WPd3 (P63/mmc)

This crystal was derived from WIr3 (P63/mmc) by replacing Ir by Pd.

r2SCAN: meta-GGA DFT, gave the structure
HSE06: hybrid DFT, relaxed for itself
PBEsol: plane-wave DFT, relaxed for itself

Computing times, on virtual CPUs of a shared AMD EPYC server
Method | k-points | One run
r2SCAN | 8×8×9 | 54 s on 1 CPU
PBEsol | 8×8×9 | 40 s on 1 CPU
r2SCAN+SOC | 8×8×9 | 58 s on 2 CPUs
HSE06 | 7×7×7 | 37 s on 8 CPUs
PBEsol+DMFT (w2dynamics) | 12×10×10 | not given
One run is the wall time to compute the 8-atom cell from scratch, at fixed geometry with those k-points, plus any analysis of its bands, orbitals and charges, which differs between methods. DMFT's k-points and times are for primitive cells, which can have fewer atoms, and one run covers its bands and all the iterations of its loop.

The resistivity is only the part that phonons cause in a perfect, ordered crystal, by the Boltzmann equation with harmonic phonons and no thermal expansion. In tests, half of 74 compounds measured 1.1 to 2 times r2SCAN's value, or 1.2 to 2.1 times PBEsol's, in part from their defects. A quarter measured more, carbides often several times as much, and a few about a third less than was computed. Spin-orbit coupling is left out, and can matter with W: in tests with Ta, W, Re, Ir and Pt, leaving it out put the resistivity 4 to 36% low. The mean over directions is the inverse of the mean conductivity, and is near a polycrystal's value. HSE06 tends to make a metal's bands too wide and its moments too large, so a GGA is often nearer to measurement.

Formation energy (eV/atom): r2SCAN gives 0.049, HSE06 gives 0.005, PBEsol gives −0.026
Volume per atom (Å³): r2SCAN gives 14.86, HSE06 gives 14.74, PBEsol gives 14.62
Resistivity from phonons at 300 K (mean over directions), in μΩ cm: r2SCAN gives 24.0, PBEsol gives 22.1
Bulk modulus (GPa): HSE06 gives 244, PBEsol gives 252

It has no band gap in r2SCAN, and the states at the Fermi level are mainly W d and Pd d. It has none in HSE06 either. Dynamical mean-field theory (PBEsol+DMFT in w2dynamics; U = 5.1 eV and J = 0.7 eV on Pd d) describes the paramagnet at 600 K. Such results depend on U and J. The paramagnet is a Fermi liquid. It has a mass enhancement of 1.0 and no large unscreened d moment.

At 0 K, r2SCAN finds no imaginary vibration in a supercell of 96 atoms. In r2SCAN it is unstable against its elements.

data_WPd3
_symmetry_space_group_name_H-M 'P63/mmc'
_symmetry_Int_Tables_number 194
_cell_length_a 5.472
_cell_length_b 5.472
_cell_length_c 4.586
_cell_angle_alpha 90
_cell_angle_beta 90
_cell_angle_gamma 120
loop_
_atom_site_label
_atom_site_fract_x
_atom_site_fract_y
_atom_site_fract_z
W1 0.3333 0.6667 0.25
Pd1 0.3414 0.1707 0.25